Relaxed structures: HfFeSe

A uniaxial stress strained HfFeSe along [111]. Positive strain is tensile. The atoms and the rest of the lattice relaxed, so that the only stress is the imposed one.

HfFeSe (F-43m), relaxed in PBEsol (VASP):
{"group": "F-43m", "cell": {"a": 5.738}, "sites": [["Fe", "4c", 0.25, 0.25, 0.25], ["Hf", "4b", 0, 0, 0.5], ["Se", "4a", 0, 0, 0]]}

HfFeSe (F-43m), -1.2% uniaxial strain along [111], relaxed in PBEsol (VASP):
{"group": "R3m", "cell": {"a": 4.073, "c": 9.819}, "sites": [["Fe", "3a", 0, 0, 0.2496], ["Hf", "3a", 0, 0, 0.5007], ["Se", "3a", 0, 0, 0.9997]]}

HfFeSe (F-43m), +1.2% uniaxial strain along [111], relaxed in PBEsol (VASP):
{"group": "R3m", "cell": {"a": 4.042, "c": 10.057}, "sites": [["Fe", "3a", 0, 0, 0.2505], ["Hf", "3a", 0, 0, 0.4993], ["Se", "3a", 0, 0, 0.0002]]}

HfFeSe (F-43m), +2.4% uniaxial strain along [111], relaxed in PBEsol (VASP):
{"group": "R3m", "cell": {"a": 4.027, "c": 10.177}, "sites": [["Fe", "3a", 0, 0, 0.2511], ["Hf", "3a", 0, 0, 0.4988], ["Se", "3a", 0, 0, 0.0002]]}

HfFeSe (F-43m), +2.4% uniaxial strain along [111], other dimensions held, relaxed in PBEsol (VASP):
{"group": "R3m", "cell": {"a": 4.057, "c": 10.177}, "sites": [["Fe", "3a", 0, 0, 0.7492], ["Hf", "3a", 0, 0, 0.5009], ["Se", "3a", 0, 0, 0.9999]]}
